Monoclinic Ti3Co2PtSi3 from first principles

This crystal was modelled from Ti3Co2NiSi3 (Cm; itself made from CoSi2 by substitution) by replacing Ni by Pt.

VASP relaxed the cell in r2SCAN, with PBE PAW potentials (Si, Ti_sv, Co, Pt), a 450 eV cutoff, Gaussian smearing of 0.1 eV. A copy was also relaxed with PBEsol (VASP) and the machine-learned potential PET-OMat-S.

Computing times, on virtual CPUs of a shared Intel Xeon server
Method | k-points | One run
r2SCAN (VASP) | 8×6×8 | not given
r2SCAN (GPAW) | 8×6×8 | 16 min on 8 CPUs
PBEsol (VASP) | 8×6×8 | not given
PET-OMat-S | n/a | under 1 s on 1 CPU
One run is the wall time to compute the 9-atom cell from scratch, at fixed geometry with those k-points, plus any analysis of its bands, orbitals and charges, which differs between methods.

The cell's proportions changed by 34% as it relaxed. The properties listed below are for a state with no moment on Co. The density of states is a broadened average over interpolated bands, and can be 20% or more from the value at the Fermi level itself.

The crystal is monoclinic (Cm). Its primitive cell in JSON:
{"lattice_angstrom": [[1.0753, -3.7008, 0.0], [-2.7501, -0.7991, -4.5315], [4.037, 3.1797, -4.485]], "species": ["Si", "Si", "Si", "Ti", "Ti", "Ti", "Co", "Co", "Pt"], "fractional": [[0.1728, 0.0798, 0.3457], [0.8826, 0.4106, 0.7652], [0.1302, 0.6408, 0.2604], [0.4829, 0.7049, 0.9658], [0.8229, 0.9276, 0.6458], [0.5122, 0.2239, 0.0244], [0.0, 0.9827, 0.9999], [0.3034, 0.6562, 0.6067], [0.693, 0.3735, 0.386]]}

Formation energy (eV/atom): r2SCAN gives −0.457, PBEsol gives −0.530, PET-OMat-S gives −0.492
Volume per atom (Å³): r2SCAN gives 14.74, PBEsol gives 14.45, PET-OMat-S gives 14.95
Bulk modulus (GPa): PET-OMat-S gives 146
Density of states at E_F (states/eV per atom): r2SCAN gives 0.65, PBEsol gives 0.70

It has no band gap in r2SCAN, and the states at the Fermi level are mainly Ti d and Co d.

At 0 K, PET-OMat-S finds no imaginary vibration in a supercell of 72 atoms.